Relaxed structures: Ta2Co

Biaxial strain was applied to Ta2Co in the (001) plane. Positive strain is tensile. The atoms and the rest of the lattice relaxed, so that the only stress is the imposed one.

Ta2Co (I4/mcm), -1% biaxial strain in the (001) plane, relaxed in r2SCAN (our DFT code):
{"group": "I4/mcm", "cell": {"a": 6.018, "c": 5.004}, "sites": [["Co", "4a", 0, 0, 0.25], ["Ta", "8h", 0.1615, 0.3385, 0]]}

Ta2Co (I4/mcm), -1% biaxial strain in the (001) plane, relaxed in PBEsol (our DFT code):
{"group": "I4/mcm", "cell": {"a": 5.999, "c": 4.961}, "sites": [["Co", "4a", 0, 0, 0.25], ["Ta", "8h", 0.161, 0.339, 0]]}

Ta2Co (I4/mcm), -1% biaxial strain in the (001) plane, relaxed in r2SCAN+SOC (our DFT code):
{"group": "I4/mcm", "cell": {"a": 6.016, "c": 5.0}, "sites": [["Co", "4a", 0, 0, 0.25], ["Ta", "8h", 0.1615, 0.3385, 0]]}

Ta2Co (I4/mcm), -1% biaxial strain in the (001) plane, relaxed in HSE06 (our DFT code):
{"group": "I4/mcm", "cell": {"a": 5.983, "c": 5.04}, "sites": [["Co", "4a", 0, 0, 0.25], ["Ta", "8h", 0.162, 0.338, 0]]}

Ta2Co (I4/mcm), -2% biaxial strain in the (001) plane, relaxed in r2SCAN (our DFT code):
{"group": "I4/mcm", "cell": {"a": 5.957, "c": 5.042}, "sites": [["Co", "4a", 0, 0, 0.25], ["Ta", "8h", 0.1615, 0.3385, 0]]}

Ta2Co (I4/mcm), -2% biaxial strain in the (001) plane, relaxed in PBEsol (our DFT code):
{"group": "I4/mcm", "cell": {"a": 5.938, "c": 5.0}, "sites": [["Co", "4a", 0, 0, 0.25], ["Ta", "8h", 0.1611, 0.3389, 0]]}

Ta2Co (I4/mcm), -2% biaxial strain in the (001) plane, relaxed in r2SCAN+SOC (our DFT code):
{"group": "I4/mcm", "cell": {"a": 5.956, "c": 5.039}, "sites": [["Co", "4a", 0, 0, 0.25], ["Ta", "8h", 0.1616, 0.3384, 0]]}

Ta2Co (I4/mcm), -2% biaxial strain in the (001) plane, relaxed in HSE06 (our DFT code):
{"group": "I4/mcm", "cell": {"a": 5.922, "c": 5.077}, "sites": [["Co", "4a", 0, 0, 0.25], ["Ta", "8h", 0.1621, 0.3379, 0]]}

Ta2Co (I4/mcm), -3% biaxial strain in the (001) plane, relaxed in r2SCAN (our DFT code):
{"group": "I4/mcm", "cell": {"a": 5.897, "c": 5.082}, "sites": [["Co", "4a", 0, 0, 0.25], ["Ta", "8h", 0.1615, 0.3385, 0]]}

Ta2Co (I4/mcm), -3% biaxial strain in the (001) plane, relaxed in PBEsol (our DFT code):
{"group": "I4/mcm", "cell": {"a": 5.877, "c": 5.042}, "sites": [["Co", "4a", 0, 0, 0.25], ["Ta", "8h", 0.1611, 0.3389, 0]]}

Ta2Co (I4/mcm), -3% biaxial strain in the (001) plane, relaxed in LDA (GPAW):
{"group": "I4/mcm", "cell": {"a": 5.829, "c": 5.008}, "sites": [["Co", "4a", 0, 0, 0.25], ["Ta", "8h", 0.1608, 0.3392, 0]]}

Ta2Co (I4/mcm), -3% biaxial strain in the (001) plane, relaxed in BEEF-vdW (VASP):
{"group": "I4/mcm", "cell": {"a": 5.95, "c": 5.102}, "sites": [["Co", "4a", 0, 0, 0.25], ["Ta", "8h", 0.1613, 0.3387, 0]]}

Ta2Co (I4/mcm), -3% biaxial strain in the (001) plane, relaxed in r2SCAN+SOC (our DFT code):
{"group": "I4/mcm", "cell": {"a": 5.895, "c": 5.079}, "sites": [["Co", "4a", 0, 0, 0.25], ["Ta", "8h", 0.1617, 0.3383, 0]]}

Ta2Co (I4/mcm), -3% biaxial strain in the (001) plane, relaxed in HSE06 (our DFT code):
{"group": "I4/mcm", "cell": {"a": 5.862, "c": 5.115}, "sites": [["Co", "4a", 0, 0, 0.25], ["Ta", "8h", 0.1621, 0.3379, 0]]}

Ta2Co (I4/mcm), -3% biaxial strain in the (001) plane, other dimensions held, relaxed in r2SCAN (our DFT code):
{"group": "I4/mcm", "cell": {"a": 5.897, "c": 4.967}, "sites": [["Co", "4a", 0, 0, 0.25], ["Ta", "8h", 0.1609, 0.3391, 0]]}

Ta2Co (I4/mcm), -3% biaxial strain in the (001) plane, other dimensions held, relaxed in PBEsol (our DFT code):
{"group": "I4/mcm", "cell": {"a": 5.877, "c": 4.922}, "sites": [["Co", "4a", 0, 0, 0.25], ["Ta", "8h", 0.1605, 0.3395, 0]]}

Ta2Co (I4/mcm), -3% biaxial strain in the (001) plane, other dimensions held, relaxed in r2SCAN+SOC (our DFT code):
{"group": "I4/mcm", "cell": {"a": 5.895, "c": 4.963}, "sites": [["Co", "4a", 0, 0, 0.25], ["Ta", "8h", 0.161, 0.339, 0]]}

Ta2Co (I4/mcm), -3% biaxial strain in the (001) plane, other dimensions held, relaxed in HSE06 (our DFT code):
{"group": "I4/mcm", "cell": {"a": 5.862, "c": 5.005}, "sites": [["Co", "4a", 0, 0, 0.25], ["Ta", "8h", 0.1616, 0.3384, 0]]}
